Relaxed structures: HfZrAsP

In HfZrAsP, every Zr atom was replaced by Ti, Nb or Ta. Each began in the structure of HfZrAsP, and the atoms and the lattice relaxed within its symmetry.

HfZrAsP (P63mc), relaxed in MS2 (VASP):
{"group": "P6_3mc", "cell": {"a": 3.71, "c": 12.608}, "sites": [["As", "2b", "1/3", "2/3", 0.6362], ["Hf", "2b", "1/3", "2/3", 0.0004], ["P", "2a", 0, 0, 0.391], ["Zr", "2b", "1/3", "2/3", 0.2766]]}

HfTiAsP (P63mc), relaxed in MS2 (VASP):
{"group": "P6_3mc", "cell": {"a": 3.617, "c": 12.171}, "sites": [["As", "2b", "1/3", "2/3", 0.6446], ["Hf", "2b", "1/3", "2/3", 0.0009], ["P", "2a", 0, 0, 0.3819], ["Ti", "2b", "1/3", "2/3", 0.2769]]}

HfNbAsP (P63mc), unstable to distortion according to a learned potential, relaxed in PBEsol (our DFT code):
{"group": "P6_3mc", "cell": {"a": 3.649, "c": 12.12}, "sites": [["As", "2b", "1/3", "2/3", 0.6406], ["Hf", "2b", "1/3", "2/3", 0.998], ["Nb", "2b", "1/3", "2/3", 0.2811], ["P", "2a", 0, 0, 0.3845]]}

HfNbAsP (P63mc), unstable to distortion according to a learned potential, relaxed in MS2 (VASP):
{"group": "P6_3mc", "cell": {"a": 3.663, "c": 12.121}, "sites": [["As", "2b", "1/3", "2/3", 0.6403], ["Hf", "2b", "1/3", "2/3", 0.998], ["Nb", "2b", "1/3", "2/3", 0.2809], ["P", "2a", 0, 0, 0.3852]]}

HfTaAsP (P63mc), unstable to distortion according to a learned potential, relaxed in PBEsol (our DFT code):
{"group": "P6_3mc", "cell": {"a": 3.655, "c": 12.025}, "sites": [["As", "2b", "1/3", "2/3", 0.6419], ["Hf", "2b", "1/3", "2/3", 0.9975], ["P", "2a", 0, 0, 0.3839], ["Ta", "2b", "1/3", "2/3", 0.281]]}

HfTaAsP (P63mc), unstable to distortion according to a learned potential, relaxed in MS2 (VASP):
{"group": "P6_3mc", "cell": {"a": 3.665, "c": 12.002}, "sites": [["As", "2b", "1/3", "2/3", 0.6419], ["Hf", "2b", "1/3", "2/3", 0.9975], ["P", "2a", 0, 0, 0.3839], ["Ta", "2b", "1/3", "2/3", 0.281]]}

HfNbAsP (P63mc), held on the lattice of HfZrAsP, relaxed in r2SCAN (our DFT code):
{"group": "P6_3mc", "cell": {"a": 3.736, "c": 12.636}, "sites": [["As", "2b", "1/3", "2/3", 0.6393], ["Hf", "2b", "1/3", "2/3", 0.9981], ["Nb", "2b", "1/3", "2/3", 0.2824], ["P", "2a", 0, 0, 0.3845]]}

HfNbAsP (P63mc), held on the lattice of HfZrAsP, relaxed in PBEsol (our DFT code):
{"group": "P6_3mc", "cell": {"a": 3.692, "c": 12.58}, "sites": [["As", "2b", "1/3", "2/3", 0.6404], ["Hf", "2b", "1/3", "2/3", 0.9976], ["Nb", "2b", "1/3", "2/3", 0.282], ["P", "2a", 0, 0, 0.3844]]}

HfNbAsP (P63mc), held on the lattice of HfZrAsP, relaxed in MS2 (VASP):
{"group": "P6_3mc", "cell": {"a": 3.71, "c": 12.608}, "sites": [["As", "2b", "1/3", "2/3", 0.6399], ["Hf", "2b", "1/3", "2/3", 0.9977], ["Nb", "2b", "1/3", "2/3", 0.2817], ["P", "2a", 0, 0, 0.3851]]}
